Relaxed structures: TiMn2

Biaxial strain was applied to TiMn2 in the (0001) plane. Positive strain is tensile. The atoms and the rest of the lattice relaxed, so that the only stress is the imposed one.

TiMn2 (P63/mmc), relaxed in r2SCAN (VASP):
{"group": "P6_3/mmc", "cell": {"a": 4.699, "c": 7.765}, "sites": [["Mn", "2a", 0, 0, 0], ["Mn", "6h", 0.1722, 0.3445, 0.75], ["Ti", "4f", "1/3", "2/3", 0.0626]]}

TiMn2 (P63/mmc), -0.75% biaxial strain in the (0001) plane, relaxed in r2SCAN (VASP):
{"group": "P6_3/mmc", "cell": {"a": 4.664, "c": 7.823}, "sites": [["Mn", "2a", 0, 0, 0], ["Mn", "6h", 0.172, 0.344, 0.75], ["Ti", "4f", "1/3", "2/3", 0.063]]}

TiMn2 (P63/mmc), -0.75% biaxial strain in the (0001) plane, relaxed in PBEsol (GPAW):
{"group": "P6_3/mmc", "cell": {"a": 4.647, "c": 7.789}, "sites": [["Mn", "2a", 0, 0, 0], ["Mn", "6h", 0.172, 0.3439, 0.75], ["Ti", "4f", "1/3", "2/3", 0.0634]]}

TiMn2 (P63/mmc), -0.75% biaxial strain in the (0001) plane, relaxed in LDA (CP2K):
{"group": "P6_3/mmc", "cell": {"a": 4.592, "c": 7.708}, "sites": [["Mn", "2a", 0, 0, 0], ["Mn", "6h", 0.172, 0.3441, 0.75], ["Ti", "4f", "1/3", "2/3", 0.0631]]}

TiMn2 (P63/mmc), -1.5% biaxial strain in the (0001) plane, relaxed in r2SCAN (VASP):
{"group": "P6_3/mmc", "cell": {"a": 4.629, "c": 7.884}, "sites": [["Mn", "2a", 0, 0, 0], ["Mn", "6h", 0.1717, 0.3434, 0.75], ["Ti", "4f", "1/3", "2/3", 0.0633]]}

TiMn2 (P63/mmc), -1.5% biaxial strain in the (0001) plane, relaxed in PBEsol (GPAW):
{"group": "P6_3/mmc", "cell": {"a": 4.612, "c": 7.846}, "sites": [["Mn", "2a", 0, 0, 0], ["Mn", "6h", 0.1717, 0.3435, 0.75], ["Ti", "4f", "1/3", "2/3", 0.0637]]}

TiMn2 (P63/mmc), -1.5% biaxial strain in the (0001) plane, relaxed in LDA (CP2K):
{"group": "P6_3/mmc", "cell": {"a": 4.558, "c": 7.77}, "sites": [["Mn", "2a", 0, 0, 0], ["Mn", "6h", 0.1718, 0.3436, 0.75], ["Ti", "4f", "1/3", "2/3", 0.0633]]}

TiMn2 (P63/mmc), -2.25% biaxial strain in the (0001) plane, relaxed in r2SCAN (VASP):
{"group": "P6_3/mmc", "cell": {"a": 4.593, "c": 7.95}, "sites": [["Mn", "2a", 0, 0, 0], ["Mn", "6h", 0.1713, 0.3426, 0.75], ["Ti", "4f", "1/3", "2/3", 0.0636]]}

TiMn2 (P63/mmc), -2.25% biaxial strain in the (0001) plane, relaxed in PBEsol (GPAW):
{"group": "P6_3/mmc", "cell": {"a": 4.577, "c": 7.906}, "sites": [["Mn", "2a", 0, 0, 0], ["Mn", "6h", 0.1714, 0.3429, 0.75], ["Ti", "4f", "1/3", "2/3", 0.064]]}

TiMn2 (P63/mmc), -2.25% biaxial strain in the (0001) plane, relaxed in LDA (CP2K):
{"group": "P6_3/mmc", "cell": {"a": 4.523, "c": 7.835}, "sites": [["Mn", "2a", 0, 0, 0], ["Mn", "6h", 0.1715, 0.343, 0.75], ["Ti", "4f", "1/3", "2/3", 0.0636]]}

TiMn2 (P63/mmc), -2.25% biaxial strain in the (0001) plane, other dimensions held, relaxed in r2SCAN (VASP):
{"group": "P6_3/mmc", "cell": {"a": 4.593, "c": 7.766}, "sites": [["Mn", "2a", 0, 0, 0], ["Mn", "6h", 0.1718, 0.3435, 0.75], ["Ti", "4f", "1/3", "2/3", 0.0629]]}

TiMn2 (P63/mmc), -2.25% biaxial strain in the (0001) plane, other dimensions held, relaxed in PBEsol (GPAW):
{"group": "P6_3/mmc", "cell": {"a": 4.577, "c": 7.734}, "sites": [["Mn", "2a", 0, 0, 0], ["Mn", "6h", 0.1718, 0.3435, 0.75], ["Ti", "4f", "1/3", "2/3", 0.0633]]}

TiMn2 (P63/mmc), -2.25% biaxial strain in the (0001) plane, other dimensions held, relaxed in LDA (CP2K):
{"group": "P6_3/mmc", "cell": {"a": 4.523, "c": 7.648}, "sites": [["Mn", "2a", 0, 0, 0], ["Mn", "6h", 0.1719, 0.3437, 0.75], ["Ti", "4f", "1/3", "2/3", 0.063]]}
